Crystal record: YFe2S6 (P-31m)

YFe2S6 was modelled from YMn2O6 (P-31m) by replacing Mn by Zn, then replacing Zn by Fe, then replacing O by S.

How was it computed?
PBEsol: plane-wave DFT (VASP), gave the structure
optB88-vdW+U+SOC: plane-wave DFT (VASP; U = 4 eV on Fe d), at the PBEsol geometry
r2SCAN: meta-GGA DFT (Quantum ESPRESSO), at the PBEsol geometry

Computing times, on virtual CPUs of a shared Intel Xeon server
Method | k-points | One run
PBEsol (VASP) | 6×6×5 | not given
optB88-vdW+U+SOC (VASP) | 6×6×5 | not given
r2SCAN (Quantum ESPRESSO) | 6×6×5 | 5.2 min on 16 CPUs
HSEsol (VASP) | 3×3×3 | not given
HSE06 (VASP) | 3×3×3 | not given
PBEsol+DMFT (w2dynamics) | 8×6×6 | not given
One run is the wall time to compute the 9-atom cell from scratch, at fixed geometry with those k-points, plus any analysis of its bands, orbitals and charges, which differs between methods. DMFT's k-points and times are for primitive cells, which can have fewer atoms, and one run covers its bands and all the iterations of its loop.

The cell's proportions changed by 26% as it relaxed. A machine-learned potential finds that this structure, once disturbed, distorts and gains at least 40 meV per atom. The formation energy's elemental references include the S8 molecule. The density of states is a broadened average over interpolated bands, and can be 20% or more from the value at the Fermi level itself. The spins were started parallel, and another order may lie lower.

Where are the atoms?
The crystal is trigonal (P-31m). Its primitive cell in fractional coordinates:
a, b, c = 6.097, 6.097, 4.822 Å; α, β, γ = 90°, 90°, 120°
S 0.3917 0 0.2519
S 0.6083 0 0.7481
S 0 0.3917 0.2519
S 0 0.6083 0.7481
S 0.6083 0.6083 0.2519
S 0.3917 0.3917 0.7481
Fe 0.3333 0.6667 0.5
Fe 0.6667 0.3333 0.5
Y 0 0 0

What does the calculation predict?
Formation energy (eV/atom): PBEsol gives −0.706
Spin moment per atom (μB): PBEsol gives 0.08, optB88-vdW+U+SOC gives 0.72, r2SCAN gives 0.49
Volume per atom (Å³): PBEsol gives 17.25
Density of states at E_F (states/eV per atom): PBEsol gives 0.49, optB88-vdW+U+SOC gives 0.67, r2SCAN gives 0.78

It has no band gap in PBEsol, and the states at the Fermi level are mainly Fe d and S p. SCAN+rVV10 in the program VASP has no result, as it relaxes the crystal to another structure. Dynamical mean-field theory (PBEsol+DMFT in w2dynamics; U = 7.2 eV and J = 0.82 eV on Fe d; a static U of 3 eV on S p) describes the paramagnet at 600 K. Such results depend on U and J, and some true Mott insulators stay metals. The paramagnet is a Fermi liquid. It has a mass enhancement of 1.4 and no large unscreened d moment.

What is known of its stability?
At 0 K, PBEsol finds it unstable, with imaginary vibration at the zone centre (down to 73i cm⁻¹).